Relaxed structures: BiTe

One point defect at a time was put into BiTe: Bi vacancy (site 2 of 3); Te-on-Bi antisite (site 3 of 3). The perfect cell has 36 atoms. Its lattice was held, and the atoms relaxed.

A neutral Bi vacancy (site 2 of 3) in BiTe (P-3m1), 36-atom cell, spin-polarized, relaxed in PBE+D3(BJ) (VASP):
{"group": "P31m", "cell": {"a": 7.664, "c": 23.833}, "sites": [["Bi", "1a", 0, 0, 0.8851], ["Bi", "2b", "1/3", "2/3", 0.1177], ["Bi", "2b", "1/3", "2/3", 0.8808], ["Bi", "3c", 0, 0.3331, 0.5331], ["Bi", "3c", 0, 0.3404, 0.2851], ["Bi", "3c", 0, 0.6661, 0.7112], ["Bi", "3c", 0, 0.6695, 0.4613], ["Te", "1a", 0, 0, 0.3622], ["Te", "1a", 0, 0, 0.6364], ["Te", "2b", "1/3", "2/3", 0.3625], ["Te", "2b", "1/3", "2/3", 0.6365], ["Te", "3c", 0, 0.3225, 0.0535], ["Te", "3c", 0, 0.3339, 0.7938], ["Te", "3c", 0, 0.6616, 0.9541], ["Te", "3c", 0, 0.6702, 0.207]]}

A neutral Te-on-Bi antisite (site 3 of 3) in BiTe (P-3m1), 36-atom cell, relaxed in PBE+D3(BJ) (VASP):
{"group": "P31m", "cell": {"a": 7.664, "c": 23.833}, "sites": [["Bi", "1a", 0, 0, 0.2902], ["Bi", "2b", "1/3", "2/3", 0.291], ["Bi", "2b", "1/3", "2/3", 0.5367], ["Bi", "3c", 0, 0.3343, 0.709], ["Bi", "3c", 0, 0.3392, 0.4626], ["Bi", "3c", 0, 0.667, 0.1241], ["Bi", "3c", 0, 0.6676, 0.8766], ["Te", "1a", 0, 0, 0.0522], ["Te", "1a", 0, 0, 0.5276], ["Te", "1a", 0, 0, 0.7917], ["Te", "2b", "1/3", "2/3", 0.0528], ["Te", "2b", "1/3", "2/3", 0.7917], ["Te", "3c", 0, 0.3333, 0.2097], ["Te", "3c", 0, 0.334, 0.9485], ["Te", "3c", 0, 0.6656, 0.3649], ["Te", "3c", 0, 0.6663, 0.6358]]}
